Relaxed structures: LaScO3

In LaScO3, every Sc atom was replaced by Fe or Y. Each began in the structure of LaScO3, and the atoms and the lattice relaxed within its symmetry.

LaFeO3 (P-3m1), spin-polarized, unstable to distortion according to a learned potential, relaxed in PBEsol (VASP):
{"group": "P-3m1", "cell": {"a": 3.69, "c": 10.894}, "sites": [["Fe", "2d", "1/3", "2/3", 0.3967], ["La", "2d", "1/3", "2/3", 0.8485], ["O", "2c", 0, 0, 0.2854], ["O", "2d", "1/3", "2/3", 0.0804], ["O", "2d", "1/3", "2/3", 0.5745]]}

LaYO3 (P-3m1), held on the lattice of LaScO3, relaxed in PBEsol (VASP):
{"group": "P-3m1", "cell": {"a": 3.68, "c": 11.46}, "sites": [["La", "2d", "1/3", "2/3", 0.8627], ["O", "2c", 0, 0, 0.2642], ["O", "2d", "1/3", "2/3", 0.0733], ["O", "2d", "1/3", "2/3", 0.5729], ["Y", "2d", "1/3", "2/3", 0.38]]}
